Relaxed structures from a DFT study of Ga on Sr's site in SrTiO3 (Pm-3m)

They can include metastable forms and reference structures, such as a clean host or a free molecule. Learned potentials proposed many of the starting structures, and made any amorphous part.

A periodic cell (1 Ga, 36 O, 11 Sr and 12 Ti atoms, charge -1), relaxed in r2SCAN:
60
Lattice="3.9067 7.8133 3.9067 3.9067 3.9067 -7.8133 -3.9067 7.8133 -3.9067" pbc="T T T"
O 0.002 9.737 -9.726
O 1.97 9.756 -7.817
Sr -0.006 11.72 -7.836
O 1.956 13.696 -7.816
O 0.002 5.863 -5.858
Ti 1.956 5.86 -5.878
O -1.908 7.816 -5.908
O 1.939 7.815 -5.853
Ti -1.963 9.753 -5.86
O 0.006 9.783 -5.88
Ti 1.954 9.77 -5.877
O 3.906 9.752 -5.863
O 1.967 11.722 -5.877
O 0.003 13.677 -5.86
Ti 1.958 13.687 -5.866
O 3.908 13.688 -5.876
O 1.915 3.908 -5.824
O 3.907 5.901 -5.831
O 1.949 15.627 -5.845
O -1.913 5.829 -3.912
O 1.951 5.875 -3.908
Sr -0.018 7.809 -3.914
Sr 3.902 7.815 -3.91
O 5.828 9.728 -3.908
O -1.902 9.806 -3.914
O 1.953 9.772 -3.91
Sr 0.002 11.72 -3.916
Sr 3.925 11.725 -3.913
Ga 7.798 11.717 -3.919
O 1.97 13.656 -3.914
O 5.816 13.714 -3.908
Sr 3.904 15.629 -3.915
O 0.004 1.992 -1.989
O -1.95 3.912 -1.954
O 1.966 3.911 -1.971
Ti -1.97 5.859 -1.974
O 0.004 5.852 -1.954
Ti 1.944 5.853 -1.959
Ti -1.968 9.749 -1.969
Ti 1.948 9.77 -1.96
Ti 5.865 9.786 -1.961
O 1.975 11.723 -1.962
O 0.005 13.639 -1.999
Ti 1.949 13.681 -1.95
O -1.896 7.819 -1.904
O 1.948 7.818 -1.948
O 0.007 9.79 -1.945
O 3.907 9.752 -1.949
Sr 0.001 3.889 -0.007
O 1.948 5.852 -0.007
Sr 0 7.81 -0.006
Sr 3.909 7.814 0.011
O 1.955 9.782 -0.002
O 5.857 9.771 -0.004
Sr -0.003 11.732 -0.007
Sr 3.906 11.72 -0.007
O 1.957 3.911 1.945
O 1.908 7.815 1.905
Ti 1.964 5.857 1.959
Ti 1.963 9.751 1.952

A periodic cell (1 Ga, 78 O, 25 Sr and 26 Ti atoms, charge -1), relaxed in r2SCAN:
130
Lattice="11.72 3.9067 0 0 11.72 -3.9067 3.9067 0 11.72" pbc="T T T"
O 5.857 13.671 -3.906
Ti 1.939 9.77 -1.964
Ti 5.852 9.765 -1.952
O 7.809 9.766 -1.952
Ti 9.765 9.764 -1.952
O 5.851 11.717 -1.953
Ti 9.772 13.681 -1.964
O 1.958 7.807 -1.946
O 3.91 9.754 -1.944
O 2.001 11.72 -1.903
O 9.759 11.711 -1.945
O 11.72 13.629 -1.907
O 7.807 13.66 -1.947
O 2.002 1.995 0
Sr 3.908 3.904 0
Sr 7.833 3.902 -0.002
O 1.953 5.852 0
O 5.865 5.858 -0.001
O 9.719 5.899 0.002
Sr 3.902 7.813 -0.003
Sr 7.813 7.813 -0.003
Sr 11.72 7.786 -0.003
O 1.964 9.755 0.006
O 5.859 9.766 0.001
O 9.766 9.758 0.002
Sr 3.905 11.719 0.004
Sr 7.813 11.72 -0.004
Sr 11.72 11.713 -0.001
O 9.756 13.659 0.003
Ti 1.941 1.936 1.944
Ti 9.774 5.848 1.941
O 5.858 7.813 1.95
Ti 9.766 13.67 1.948
O 11.718 13.669 1.945
O 3.913 1.965 1.963
Ti 5.857 1.952 1.955
O 1.961 3.911 1.963
O 5.866 3.907 1.953
O 9.721 3.901 1.997
Ti 1.953 5.852 1.952
O 3.907 5.859 1.951
Ti 5.863 5.859 1.951
O 7.808 5.866 1.962
O 11.72 5.901 1.996
O 1.952 7.808 1.953
O 9.759 7.814 1.964
Ti 1.952 9.763 1.952
O 3.907 9.765 1.96
Ti 5.86 9.766 1.957
O 7.814 9.767 1.952
Ti 9.767 9.759 1.954
O 11.72 9.76 1.954
O 5.86 11.719 1.96
O 9.768 11.716 1.954
O 7.812 13.671 1.955
O 13.671 15.624 1.953
O 1.96 1.962 3.914
O 5.859 1.952 3.91
Sr 3.901 3.901 3.903
Sr 7.81 3.903 3.906
Sr 11.718 3.902 3.882
O 5.855 5.858 3.905
O 9.757 5.864 3.912
Sr 3.903 7.811 3.904
Sr 7.812 7.811 3.907
Sr 11.721 7.809 3.909
O 5.868 9.756 3.902
O 9.768 9.765 3.909
O 13.671 9.765 3.908
Sr 3.903 11.718 3.928
Sr 7.814 11.719 3.908
Sr 11.722 11.721 3.908
O 9.769 13.67 3.903
O 13.662 13.664 3.902
O 3.904 9.723 5.815
O 5.904 11.717 5.813
O 3.905 1.952 5.866
Ti 5.857 1.952 5.865
O 5.856 3.906 5.859
O 9.764 3.902 5.855
O 3.903 5.863 5.862
Ti 5.856 5.862 5.86
O 7.81 5.854 5.861
Ti 9.765 5.855 5.856
O 11.717 5.856 5.857
Ti 13.672 5.859 5.86
O 5.864 7.807 5.852
O 9.766 7.809 5.864
O 13.671 7.815 5.863
Ti 5.848 9.773 5.87
O 7.816 9.753 5.853
Ti 9.76 9.763 5.862
O 11.717 9.764 5.862
Ti 13.67 9.769 5.861
O 9.76 11.715 5.861
O 13.664 11.716 5.852
Ti 9.765 13.67 5.859
O 11.715 13.662 5.853
Ti 13.679 13.678 5.867
O 5.865 1.961 7.809
Sr 3.903 3.907 7.815
Sr 7.809 3.901 7.818
Sr 11.719 3.902 7.809
O 5.857 5.862 7.811
O 9.764 5.856 7.812
O 13.664 5.867 7.81
Sr 3.902 7.833 7.816
Sr 7.81 7.809 7.815
Sr 11.723 7.809 7.817
O 5.902 9.723 7.815
O 9.761 9.763 7.815
O 13.671 9.773 7.813
Sr 7.786 11.717 7.814
Sr 11.714 11.718 7.816
O 13.63 13.629 7.811
Ga 15.613 15.619 7.808
O 3.905 1.994 9.726
O 13.627 3.907 9.722
Ti 5.849 1.939 9.778
O 7.819 1.962 9.757
O 5.867 3.91 9.757
O 9.774 3.904 9.765
Ti 13.681 5.847 9.773
O 3.906 5.857 9.766
Ti 5.859 5.856 9.766
O 7.815 5.857 9.766
Ti 9.77 5.856 9.765
O 11.715 5.868 9.758
O 9.766 7.811 9.766
O 13.664 7.817 9.758

A periodic cell (1 Ga, 36 O, 11 Sr and 12 Ti atoms, atomic moments summing to 0.7 μB), relaxed in r2SCAN:
60
Lattice="3.9067 7.8133 3.9067 3.9067 3.9067 -7.8133 -3.9067 7.8133 -3.9067" pbc="T T T"
Ti 1.913 9.838 -9.79
Ti 1.911 13.653 -9.779
O 0.04 9.734 -9.702
O 1.986 7.823 -9.512
O 2.018 15.69 -9.524
Sr -0.036 7.848 -7.781
Sr 3.885 7.79 -7.808
O 1.953 9.957 -7.758
Sr 0.019 11.733 -7.79
Sr 3.899 11.747 -7.808
Sr 3.895 15.7 -7.81
O 2.077 13.58 -7.749
O 1.965 7.825 -6.026
O 1.964 15.693 -5.994
Ti 5.814 9.719 -5.902
Ti 1.92 9.767 -5.884
Ti 1.934 13.694 -5.867
Ti 5.824 13.768 -5.884
Ti 1.961 5.838 -5.84
Ti -1.996 9.748 -5.809
O 0.037 9.827 -5.779
O 3.946 9.794 -5.847
O 3.952 5.966 -5.665
O -1.815 7.857 -5.719
O 1.991 11.763 -5.676
O 3.945 13.718 -5.693
O 1.985 3.948 -5.534
Ga 7.159 11.634 -4.302
Sr 0.008 3.924 -3.889
O 1.885 6.085 -3.861
Sr -0.033 7.839 -3.888
Sr 3.887 7.834 -3.87
O 2.013 9.648 -3.866
O -1.942 10.006 -3.851
Sr 0.019 11.723 -3.926
Sr 3.833 11.752 -3.877
O 6.067 13.339 -3.855
O 1.87 13.858 -3.854
O 2.01 17.454 -3.857
O -1.8 5.713 -3.842
O 5.905 10.137 -3.843
O 1.991 3.949 -2.072
O 1.923 11.775 -2.053
O 0.035 2.006 -2.001
Ti 1.921 5.862 -1.968
O 3.932 5.908 -1.994
O -1.864 7.849 -1.974
O 0.026 9.804 -1.968
Ti 1.919 9.785 -1.964
O 3.956 13.666 -2.029
O 3.932 9.834 -1.878
Ti 5.863 9.817 -1.888
Ti 1.933 13.727 -1.931
O 0.036 5.877 -1.816
O 0.026 13.827 -1.768
O 1.983 7.86 -1.738
Sr 3.898 7.844 0.003
O 2.059 5.732 0.055
O 1.897 9.97 0.063
O 2.046 7.852 1.865

A periodic cell (1 Ga, 36 O, 11 Sr and 12 Ti atoms, atomic moments summing to 0.7 μB), relaxed in r2SCAN:
60
Lattice="3.9067 7.8133 3.9067 3.9067 3.9067 -7.8133 -3.9067 7.8133 -3.9067" pbc="T T T"
Ga 0.323 11.688 -11.032
O -0.006 10.069 -9.924
O 1.922 9.801 -7.884
O 1.902 13.568 -7.879
Sr 0.007 11.687 -7.752
O 3.89 5.481 -6.024
O 2.14 7.756 -5.952
Ti 1.911 5.829 -5.883
O -0.006 5.987 -5.88
O 5.644 7.752 -5.86
O 0.012 9.584 -5.907
Ti 1.978 9.745 -5.865
O 3.888 9.883 -5.937
O 1.818 11.678 -5.862
O 3.895 13.491 -5.949
Ti 2.004 13.67 -5.857
O 2.153 15.607 -5.948
O 5.653 15.618 -5.86
Ti -1.949 9.72 -5.837
O 1.992 5.86 -3.967
O 1.96 9.669 -3.951
O 5.759 9.705 -3.967
O -1.909 9.827 -3.964
Sr 0.031 11.693 -3.954
O 1.972 13.673 -3.961
O 5.765 13.663 -3.97
O 1.995 17.523 -3.98
Sr 0.026 7.792 -3.938
Sr 3.897 7.794 -3.91
Sr 3.918 11.711 -3.942
Sr 3.901 15.591 -3.887
O -1.844 7.778 -2.183
O 2.096 3.877 -2.06
O 2.108 11.675 -2.071
O -0.006 2.111 -2.046
O -0.003 5.678 -1.993
O 3.917 5.983 -1.975
O 1.793 7.77 -1.957
O 3.904 9.546 -1.964
Ti 5.84 9.776 -1.971
O -0.015 9.883 -1.974
O 5.605 11.681 -1.971
O -0.017 13.437 -2.037
O 1.855 15.595 -2.019
Ti -1.872 5.758 -1.95
Ti 2.006 5.834 -1.942
Ti -1.892 9.805 -1.945
Ti 1.981 9.758 -1.943
Ti 1.922 13.682 -1.928
O 1.989 13.536 -0.059
Sr 0.04 3.842 -0.003
O 1.947 5.758 -0.048
Sr 0.024 7.788 -0.021
Sr 3.925 7.789 0.021
O 1.95 9.801 -0.045
Sr 0.035 11.731 -0.005
Sr 3.92 11.696 -0.025
O 2.017 7.778 1.794
Ti 1.986 5.876 1.98
Ti 2.004 9.688 1.979

A periodic cell (1 Ga, 36 O, 11 Sr and 12 Ti atoms, charge +1), relaxed in HSE06:
60
Lattice="3.9067 7.8133 3.9067 3.9067 3.9067 -7.8133 -3.9067 7.8133 -3.9067" pbc="T T T"
Ti 1.871 13.585 -9.828
O 2.018 11.753 -9.646
O -1.761 9.95 -7.874
Sr -0.002 11.731 -7.88
O 2.052 6.191 -7.813
O 1.786 9.695 -7.847
O 2.054 13.771 -7.785
Sr 3.873 15.534 -7.842
O 3.945 17.736 -6.328
Ti 1.953 5.865 -6.013
O -1.842 7.857 -6.006
Ti 1.861 9.73 -5.952
Ti 5.757 9.656 -5.954
O 3.932 9.799 -6.031
O 0.041 13.705 -5.957
O 1.975 11.739 -5.928
Ti 1.894 13.612 -5.905
Ti 5.82 13.655 -5.857
Ti -2.022 9.709 -5.801
O 0.041 9.806 -5.766
O 3.959 5.959 -5.747
O 1.961 7.851 -5.733
O 3.953 13.627 -5.718
O 2.029 15.647 -5.697
O 6.042 11.754 -5.397
Sr 0.014 7.833 -3.951
Sr -0.013 11.669 -3.96
O 1.893 5.705 -3.921
O -1.593 5.957 -3.904
Sr 3.846 7.782 -3.935
O 5.672 9.589 -3.902
O -1.96 9.725 -3.913
O 2.061 9.868 -3.87
Ga 7.05 10.956 -3.908
Sr 3.81 11.694 -3.924
Sr 3.89 15.584 -3.901
O 1.784 13.576 -3.822
O 6.055 11.745 -2.402
O 0.069 2.05 -2.093
Ti -1.955 5.856 -2.09
O 1.998 7.822 -2.064
O -1.859 11.749 -2.076
O 3.982 13.609 -2.1
Ti 1.929 5.812 -2.048
Ti 1.883 9.724 -2.002
O 0.041 9.761 -2.004
Ti 5.759 9.663 -1.863
Ti 1.942 13.663 -1.928
O 2.013 3.949 -1.825
O 0.054 5.86 -1.8
O 3.944 9.823 -1.789
O 1.924 11.747 -1.794
O 0.051 13.852 -1.487
Sr -0.005 3.903 -0.08
Sr -0.05 7.796 -0.07
Sr 3.868 11.711 0.003
O 2.148 6.028 0.07
Sr 3.888 7.795 0.06
O 1.878 9.566 0.09
O 1.918 11.774 1.806

A periodic cell (1 Ga, 36 O, 11 Sr and 12 Ti atoms, net moment 1 μB), relaxed in HSE06:
60
Lattice="3.9067 7.8133 3.9067 3.9067 3.9067 -7.8133 -3.9067 7.8133 -3.9067" pbc="T T T"
O 1.587 11.696 -9.916
Ti 1.947 9.726 -9.76
Ti 1.98 13.755 -9.735
O 1.929 9.777 -7.893
O 1.822 13.656 -7.895
Sr -0.034 11.731 -7.728
Ga 3.878 4.194 -7.078
O 3.856 5.941 -6.092
O 2.22 3.89 -6.029
O -0.04 9.863 -5.962
O 5.668 11.71 -5.952
O 3.842 13.788 -5.992
O 1.805 7.794 -5.908
O 3.847 9.652 -5.902
O 2.012 11.708 -5.922
O -0.056 13.553 -5.861
O 1.754 15.613 -5.907
O 3.853 17.344 -5.9
Ti 1.847 5.935 -5.833
Ti -1.978 9.77 -5.811
Ti 1.947 9.812 -5.845
Ti 5.861 9.837 -5.799
Ti 1.975 13.694 -5.833
O 1.962 5.834 -3.994
O 5.777 9.675 -3.989
O -1.903 9.795 -3.991
O 1.874 9.753 -3.973
O 1.975 13.652 -3.985
O 5.715 13.722 -3.998
Sr -0.062 7.848 -3.896
Sr 3.876 7.839 -3.903
Sr -0.012 11.749 -3.918
Sr 3.906 11.743 -3.899
Sr 3.888 15.636 -3.911
O -0.042 13.711 -2.098
O 2.072 15.603 -2.076
O -1.867 3.908 -2.025
O 1.794 3.91 -2.024
O -0.075 6.032 -2.039
O 2.053 7.807 -2.026
O -0.084 9.584 -1.959
O 3.87 9.932 -2.026
O -1.903 11.691 -2.021
O 1.766 11.684 -2.038
O 3.902 13.488 -1.981
Ti 1.967 5.888 -1.917
Ti 5.895 9.726 -1.941
Ti 1.984 9.809 -1.936
Ti 1.863 13.726 -1.904
O 1.863 5.856 -0.07
O 1.933 9.759 -0.073
O 5.805 9.794 -0.099
O 1.948 13.593 -0.09
Sr 0.004 3.933 -0.005
Sr 0.008 7.826 0.003
Sr 3.899 7.829 0.019
Sr 0.023 11.736 -0.005
Sr 3.881 11.721 0.021
O 3.867 9.705 1.863
Ti 2 9.741 1.999

A periodic cell (1 Ga, 36 O, 11 Sr and 12 Ti atoms, charge -1), relaxed in HSE06:
60
Lattice="3.9067 7.8133 3.9067 3.9067 3.9067 -7.8133 -3.9067 7.8133 -3.9067" pbc="T T T"
O 1.956 11.689 -9.754
Ti 1.971 9.834 -9.743
Ti 1.979 13.737 -9.732
Sr 0.018 7.836 -7.79
Sr 3.929 7.834 -7.788
O 1.92 9.736 -7.842
Sr 0.015 11.74 -7.797
O 1.978 13.661 -7.844
Sr 3.931 15.677 -7.788
Ga 3.949 4.023 -7.738
O 1.894 7.798 -5.889
O 3.888 9.703 -5.92
O -0.013 9.796 -5.863
O 1.973 11.699 -5.898
O 5.771 11.683 -5.946
O 3.889 13.688 -5.861
O 1.901 15.603 -5.893
O 3.891 17.495 -5.866
Ti 1.975 5.884 -5.825
O 3.886 5.898 -5.821
Ti -1.934 9.778 -5.821
Ti 1.993 9.788 -5.838
Ti 5.903 9.839 -5.801
Ti 1.985 13.707 -5.822
Ti 5.9 13.724 -5.817
Sr 0.025 3.925 -3.887
O 1.897 5.873 -3.94
Sr 0.015 7.836 -3.886
Sr 3.916 7.835 -3.873
O 1.971 9.746 -3.937
O 5.775 9.714 -3.936
O -1.963 9.791 -3.944
Sr 0.029 11.736 -3.886
Sr 3.942 11.749 -3.877
O 1.916 13.653 -3.945
O 5.839 13.686 -3.936
O 1.97 17.55 -3.944
O 1.92 3.892 -2.017
O 3.89 5.815 -2.014
O 1.956 7.793 -1.968
O -0.015 9.734 -2.008
O -1.945 11.689 -1.978
O 1.926 11.701 -1.996
O -0.013 13.632 -1.997
O 3.887 13.635 -2.013
O 2.008 15.612 -2.019
O -0.015 5.854 -1.939
Ti 1.977 5.868 -1.91
Ti 1.982 9.793 -1.917
O 3.885 9.765 -1.939
Ti 5.906 9.805 -1.922
O 5.825 11.702 -1.929
Ti 1.972 13.707 -1.902
O 1.967 5.814 -0.039
Sr 3.933 7.839 0.041
Sr 0.016 7.85 0.017
O 1.901 9.762 -0.034
O 2.016 13.607 -0.028
O 3.894 9.763 1.854
O 1.963 11.683 1.927

A periodic cell (1 Ga, 36 O, 11 Sr and 12 Ti atoms, charge +1), relaxed in DD-RSH-CAM:
60
Lattice="3.9067 7.8133 3.9067 3.9067 3.9067 -7.8133 -3.9067 7.8133 -3.9067" pbc="T T T"
Ti 1.876 13.59 -9.829
O 2.022 11.755 -9.663
O -1.773 9.939 -7.886
Sr -0.003 11.724 -7.878
O 2.038 6.184 -7.814
O 1.799 9.711 -7.847
O 2.038 13.755 -7.781
Sr 3.875 15.527 -7.84
O 3.944 17.739 -6.328
Ti 1.958 5.863 -6.014
O -1.841 7.859 -5.994
Ti 1.866 9.734 -5.95
Ti 5.751 9.652 -5.951
O 3.932 9.799 -6.017
O 1.971 11.74 -5.912
Ti 1.897 13.613 -5.898
O 0.039 13.702 -5.941
O 3.959 5.954 -5.762
O 1.964 7.851 -5.751
Ti -2.016 9.715 -5.799
O 0.044 9.8 -5.785
Ti 5.824 13.658 -5.847
O 3.951 13.626 -5.734
O 2.025 15.646 -5.715
O 6.042 11.751 -5.404
Sr -0.013 11.665 -3.963
O 1.91 5.721 -3.918
O -1.603 5.945 -3.906
Sr 0.02 7.829 -3.948
Sr 3.844 7.778 -3.935
O 5.684 9.6 -3.905
O -1.939 9.742 -3.916
O 2.051 9.857 -3.869
Ga 7.049 10.954 -3.912
Sr 3.805 11.699 -3.918
Sr 3.886 15.579 -3.898
O 1.796 13.59 -3.821
O 6.051 11.745 -2.403
O 0.071 2.05 -2.079
Ti -1.955 5.863 -2.092
O 1.993 7.823 -2.051
O -1.869 11.749 -2.061
O 3.981 13.617 -2.084
Ti 1.936 5.816 -2.046
Ti 1.884 9.725 -1.998
O 0.042 9.764 -1.986
Ti 5.753 9.657 -1.869
Ti 1.946 13.667 -1.92
O 2.013 3.951 -1.844
O 0.051 5.862 -1.815
O 3.943 9.819 -1.804
O 1.925 11.746 -1.809
O 0.05 13.849 -1.494
Sr -0.012 3.904 -0.088
Sr -0.049 7.799 -0.076
Sr 3.864 11.71 0.011
O 2.136 6.015 0.077
Sr 3.883 7.788 0.068
O 1.894 9.58 0.09
O 1.919 11.773 1.82

A periodic cell (1 Ga, 36 O, 11 Sr and 12 Ti atoms, net moment 1 μB), relaxed in DD-RSH-CAM:
60
Lattice="3.9067 7.8133 3.9067 3.9067 3.9067 -7.8133 -3.9067 7.8133 -3.9067" pbc="T T T"
O 1.605 11.698 -9.906
Ti 1.939 9.723 -9.768
O 1.923 9.773 -7.892
O 1.84 13.664 -7.898
Sr -0.038 11.727 -7.715
Ga 3.878 4.177 -7.041
O 3.858 5.922 -6.078
O 2.209 3.89 -6.014
O -0.039 9.843 -5.953
O 5.694 11.71 -5.954
O 3.841 13.762 -5.977
O 1.831 7.795 -5.907
O 3.847 9.68 -5.907
Ti 1.942 9.808 -5.856
O 1.986 11.709 -5.921
O 1.787 15.614 -5.906
O 3.855 17.367 -5.906
Ti 1.848 5.94 -5.841
Ti -1.986 9.764 -5.816
Ti 5.86 9.835 -5.805
Ti 1.967 13.689 -5.841
O 1.95 5.843 -3.997
O 5.77 9.678 -3.989
O -1.907 9.803 -3.992
O 1.886 9.756 -3.973
O 1.961 13.654 -3.987
O 5.724 13.722 -3.998
Sr -0.066 7.849 -3.897
Sr 3.876 7.842 -3.899
Sr 3.901 11.744 -3.902
Sr -0.013 11.751 -3.924
Sr 3.881 15.637 -3.914
O -0.04 13.687 -2.086
O 2.052 15.602 -2.071
O 1.822 3.913 -2.027
O 3.851 5.766 -1.969
O -0.074 6.009 -2.029
O 2.029 7.81 -2.022
O -0.085 9.611 -1.968
O 3.872 9.905 -2.018
O -1.926 11.691 -2.019
O 1.793 11.683 -2.036
O 3.908 13.515 -1.99
Ti 1.959 5.887 -1.927
Ti 5.888 9.724 -1.949
Ti 1.978 9.804 -1.943
Ti -1.928 9.853 -1.929
Ti 1.864 13.719 -1.909
O 1.876 5.857 -0.074
O 1.928 9.763 -0.075
O 5.814 9.787 -0.099
O 1.96 13.588 -0.089
Sr 0.005 3.931 -0.006
Sr 0.012 7.825 0.006
Sr 3.896 7.826 0.02
Sr 0.024 11.733 -0.001
Sr 3.88 11.717 0.02
O 3.868 9.732 1.856
O 2.017 11.722 1.884
Ti 1.994 9.741 1.994

A periodic cell (1 Ga, 36 O, 11 Sr and 12 Ti atoms, charge -1), relaxed in DD-RSH-CAM:
60
Lattice="3.9067 7.8133 3.9067 3.9067 3.9067 -7.8133 -3.9067 7.8133 -3.9067" pbc="T T T"
Sr 0.004 7.825 -7.806
O 1.959 9.752 -7.824
Sr 0.003 11.73 -7.813
O 1.949 13.667 -7.827
Ga 3.925 4.005 -7.744
Ti 1.958 5.87 -5.851
O 1.941 7.807 -5.878
O 5.839 7.789 -5.866
Ti -1.95 9.765 -5.852
O -0.001 9.761 -5.886
Ti 1.967 9.775 -5.857
O 3.893 9.754 -5.873
O 1.944 11.71 -5.876
O 3.898 13.661 -5.881
O 1.956 15.612 -5.866
O 5.842 15.606 -5.869
O 3.898 5.871 -5.84
Ti 1.968 13.692 -5.846
O 3.902 17.538 -5.825
Sr 0.011 3.919 -3.904
O 1.942 5.873 -3.922
Sr -0.004 7.825 -3.902
Sr 3.911 7.825 -3.898
O 1.946 9.75 -3.923
O 5.812 9.718 -3.923
O -1.912 9.802 -3.928
Sr 0.014 11.73 -3.908
Sr 3.92 11.742 -3.895
O 1.963 13.663 -3.929
O 5.816 13.694 -3.924
O 1.97 3.905 -1.989
O 0 5.826 -1.961
Ti -1.952 5.903 -1.953
O 3.902 5.872 -1.965
O 1.922 7.807 -1.951
O 3.894 9.737 -1.957
O -0.007 9.783 -1.96
Ti 5.885 9.793 -1.952
O 1.973 11.706 -1.985
O -0.003 13.606 -2.018
O 3.905 13.672 -1.968
O 1.99 15.616 -2.01
Ti 1.957 5.863 -1.936
O -1.895 7.79 -1.929
Ti -1.946 9.806 -1.949
Ti 1.967 9.78 -1.942
O 5.805 11.706 -1.919
Ti 1.952 13.694 -1.928
Sr 0.009 3.917 0.009
O 1.945 5.828 -0.023
Sr 0.008 7.832 0.007
Sr 3.919 7.829 0.014
O 1.947 9.776 -0.021
O 5.854 9.753 -0.015
Sr 0.01 11.745 0.006
O 1.996 13.608 -0.018
O 1.908 7.789 1.875
O 3.905 9.812 1.899
Ti 1.982 5.911 1.979
Ti 1.975 9.8 1.974

A periodic cell (36 O, 12 Sr and 12 Ti atoms), relaxed in HSE06:
60
Lattice="3.9067 7.8133 3.9067 3.9067 3.9067 -7.8133 -3.9067 7.8133 -3.9067" pbc="T T T"
O 1.914 11.703 -9.794
Ti 1.968 9.784 -9.742
Ti 1.967 13.697 -9.742
Sr 3.908 3.917 -7.802
Sr 0.008 7.823 -7.796
Sr 3.914 7.825 -7.799
O 1.915 9.756 -7.835
Sr 0.009 11.728 -7.798
Sr 3.912 11.73 -7.801
O 1.958 13.652 -7.836
Sr 3.911 15.635 -7.8
O 3.883 5.866 -5.855
O 1.914 7.798 -5.884
O 3.896 9.738 -5.896
O -0.019 9.773 -5.857
O 1.952 11.704 -5.88
O 5.82 11.702 -5.887
O 3.885 13.676 -5.854
O 1.916 15.612 -5.886
O 3.884 17.549 -5.896
Ti 1.963 5.876 -5.836
Ti -1.94 9.778 -5.839
Ti 1.974 9.784 -5.835
Ti 5.876 9.787 -5.833
Ti 1.97 13.695 -5.83
Ti 5.874 13.688 -5.835
Sr 0.007 3.914 -3.891
O 1.913 5.853 -3.927
Sr 0.007 7.821 -3.89
Sr 3.917 7.824 -3.888
O 1.957 9.748 -3.929
O -1.991 9.76 -3.932
O 5.822 9.76 -3.926
Sr 0.007 11.73 -3.888
Sr 3.915 11.731 -3.886
O 1.912 13.666 -3.928
O 5.862 13.658 -3.929
O 1.957 17.564 -3.931
O 1.916 3.892 -1.982
O 3.885 5.829 -1.997
O 1.95 7.8 -1.973
O -0.017 9.735 -1.994
O -1.953 11.711 -1.97
O 1.913 11.707 -1.977
O 5.856 11.705 -1.965
O 3.878 13.645 -1.99
O 1.95 15.612 -1.968
O -0.022 5.863 -1.949
Ti 1.97 5.873 -1.923
Ti 1.97 9.783 -1.923
O 3.887 9.773 -1.95
Ti 5.875 9.783 -1.934
O -0.021 13.681 -1.947
Ti 1.964 13.685 -1.928
O 1.96 5.843 -0.013
Sr 3.916 7.824 0.015
O 1.914 9.756 -0.019
O 1.955 13.656 -0.021
O 3.883 9.739 1.917
O 1.948 11.697 1.938

A periodic cell (1 Ga, 36 O, 11 Sr and 12 Ti atoms, net moment 1 μB), relaxed in HSE06:
60
Lattice="3.9067 7.8133 3.9067 3.9067 3.9067 -7.8133 -3.9067 7.8133 -3.9067" pbc="T T T"
Ti 1.937 9.818 -9.754
Ti 1.992 13.719 -9.684
O 2.229 5.695 -7.83
Sr 3.882 7.892 -7.798
O -1.864 9.703 -7.816
O 1.806 9.706 -7.81
Sr -0.008 11.711 -7.785
Sr 3.893 11.703 -7.783
O 2.049 13.641 -7.827
Sr 3.913 15.659 -7.773
Ga 3.879 4.646 -7.517
O 3.851 9.751 -5.965
O 1.965 7.734 -5.898
O 5.727 7.735 -5.888
Ti -1.963 9.767 -5.907
O 1.869 11.657 -5.879
O 1.938 15.558 -5.857
O 3.87 17.501 -5.913
O 3.864 5.629 -5.771
Ti 1.848 5.881 -5.772
Ti 1.968 9.781 -5.836
Ti 5.88 9.822 -5.794
Ti 1.963 13.69 -5.784
O 5.791 15.529 -5.831
O -0.072 9.681 -5.701
O 3.877 13.585 -5.693
O 1.803 5.825 -3.924
Sr -0.069 7.823 -3.873
Sr 3.889 7.801 -3.862
O -2.32 9.622 -3.933
O 2.035 9.691 -3.923
O 5.686 9.668 -3.914
Sr 0.002 11.73 -3.906
Sr 3.916 11.717 -3.883
O 1.798 13.603 -3.925
Sr 3.884 15.641 -3.903
O -0.08 9.779 -2.153
O 3.853 5.839 -2.07
O 3.899 13.652 -2.123
O 1.938 3.825 -1.958
O 1.841 7.748 -1.951
Ti 5.91 9.807 -1.974
O 1.974 11.646 -1.987
O 1.941 15.537 -2.031
O -0.043 5.746 -1.858
Ti 1.94 5.876 -1.888
O -1.89 7.734 -1.913
Ti 1.987 9.789 -1.947
O 5.718 11.634 -1.905
O -0.04 13.508 -1.915
Ti 1.871 13.718 -1.889
O 3.844 9.643 -1.839
O 2.006 5.78 -0.019
Sr 3.904 7.796 0.011
O 1.736 9.74 -0.024
Sr 3.888 11.707 0.015
O 2.069 13.556 -0.018
O 3.853 9.733 1.708
O 1.886 7.727 1.856
Ti 1.978 9.776 1.914

A periodic cell (1 Ga, 36 O, 11 Sr and 12 Ti atoms, net moment 1 μB), relaxed in DD-RSH-CAM:
60
Lattice="3.9067 7.8133 3.9067 3.9067 3.9067 -7.8133 -3.9067 7.8133 -3.9067" pbc="T T T"
Ti 1.928 9.815 -9.764
Ti 1.989 13.714 -9.682
O 2.215 5.707 -7.829
Sr 3.881 7.909 -7.799
O -1.889 9.704 -7.816
O 1.834 9.702 -7.807
Sr -0.009 11.713 -7.79
Sr 3.893 11.699 -7.785
O 2.024 13.64 -7.825
Sr 3.913 15.665 -7.775
Ga 3.878 4.685 -7.54
O 1.954 7.733 -5.886
O 5.747 7.73 -5.881
O 3.851 9.738 -5.937
Ti -1.971 9.763 -5.913
O 1.883 11.656 -5.877
O 1.932 15.555 -5.854
O 3.872 17.488 -5.885
O 3.866 5.643 -5.796
Ti 1.849 5.877 -5.77
Ti 1.96 9.776 -5.84
Ti 5.876 9.819 -5.799
Ti 1.955 13.686 -5.789
O 5.804 15.528 -5.84
O -0.071 9.692 -5.725
O 3.88 13.595 -5.718
O 1.83 5.821 -3.923
Sr -0.072 7.824 -3.875
Sr 3.889 7.812 -3.859
O -2.3 9.629 -3.931
O 2.009 9.698 -3.92
O 5.711 9.665 -3.913
Sr 0.001 11.732 -3.905
Sr 3.912 11.719 -3.884
O 1.824 13.6 -3.926
Sr 3.88 15.642 -3.905
O -0.08 9.765 -2.125
O 3.904 13.64 -2.096
O 1.932 3.825 -1.959
O 3.857 5.83 -2.043
O 1.858 7.746 -1.951
Ti 1.981 9.784 -1.954
Ti 5.905 9.806 -1.976
O 1.961 11.644 -1.979
O 1.955 15.537 -2.034
O -0.039 5.757 -1.88
Ti 1.934 5.87 -1.893
O -1.896 7.73 -1.906
O 3.845 9.656 -1.866
O 5.731 11.633 -1.903
O -0.039 13.522 -1.939
Ti 1.869 13.714 -1.898
O 1.982 5.781 -0.019
Sr 3.901 7.799 0.008
O 1.768 9.734 -0.022
Sr 3.883 11.708 0.015
O 2.05 13.561 -0.019
O 3.855 9.721 1.737
O 1.876 7.726 1.861
Ti 1.968 9.773 1.909
